Relaxed structures: GeSiO4

In GeSiO4, one O atom in 16 (next to 1 Ge and 2 Si) was replaced by N, F or Cl. All runs used one cell of 24 atoms, in which the atoms and the lattice relaxed.

N substituting for O (next to 1 Ge and 2 Si) in GeSiO4 (Cmmm), 1 in 16, spin-polarized, relaxed in PBEsol (GPAW):
{"group": "Imm2", "cell": {"a": 6.095, "b": 11.226, "c": 6.155}, "sites": [["Ge", "2a", 0, 0, 0.4997], ["Ge", "2b", 0, 0.5, 0.5012], ["Ge", "4d", 0, 0.2496, 0.5008], ["N", "2a", 0, 0, 0.8116], ["O", "2a", 0, 0, 0.1899], ["O", "2b", 0, 0.5, 0.1861], ["O", "2b", 0, 0.5, 0.8139], ["O", "4d", 0, 0.2504, 0.1865], ["O", "4d", 0, 0.2513, 0.814], ["O", "8e", 0.203, 0.3753, 0.4999], ["O", "8e", 0.2043, 0.1259, 0.4982], ["Si", "4d", 0, 0.1265, 0.0021], ["Si", "4d", 0, 0.3751, 0.9993]]}

F substituting for O (next to 1 Ge and 2 Si) in GeSiO4 (Cmmm), 1 in 16, relaxed in PBEsol (GPAW):
{"group": "Imm2", "cell": {"a": 6.08, "b": 11.365, "c": 6.297}, "sites": [["F", "2a", 0, 0, 0.1911], ["Ge", "2a", 0, 0, 0.5334], ["Ge", "2b", 0, 0.5, 0.4998], ["Ge", "4d", 0, 0.2499, 0.493], ["O", "2a", 0, 0, 0.83], ["O", "2b", 0, 0.5, 0.1838], ["O", "2b", 0, 0.5, 0.814], ["O", "4d", 0, 0.252, 0.1814], ["O", "4d", 0, 0.2536, 0.8108], ["O", "8e", 0.203, 0.124, 0.5], ["O", "8e", 0.2082, 0.375, 0.501], ["Si", "4d", 0, 0.1353, 0.9887], ["Si", "4d", 0, 0.3778, 0.9982]]}

Cl substituting for O (next to 1 Ge and 2 Si) in GeSiO4 (Cmmm), 1 in 16, spin-polarized, relaxed in PBEsol (GPAW):
{"group": "Imm2", "cell": {"a": 6.057, "b": 11.211, "c": 7.047}, "sites": [["Cl", "2a", 0, 0, 0.2006], ["Ge", "2a", 0, 0, 0.5778], ["Ge", "2b", 0, 0.5, 0.5487], ["Ge", "4d", 0, 0.2466, 0.4354], ["O", "2a", 0, 0, 0.8353], ["O", "2b", 0, 0.5, 0.1578], ["O", "2b", 0, 0.5, 0.8262], ["O", "4d", 0, 0.2527, 0.1745], ["O", "4d", 0, 0.2647, 0.8377], ["O", "8e", 0.1954, 0.1235, 0.5114], ["O", "8e", 0.2051, 0.3658, 0.4873], ["Si", "4d", 0, 0.1447, 0.9807], ["Si", "4d", 0, 0.3813, 0.0011]]}
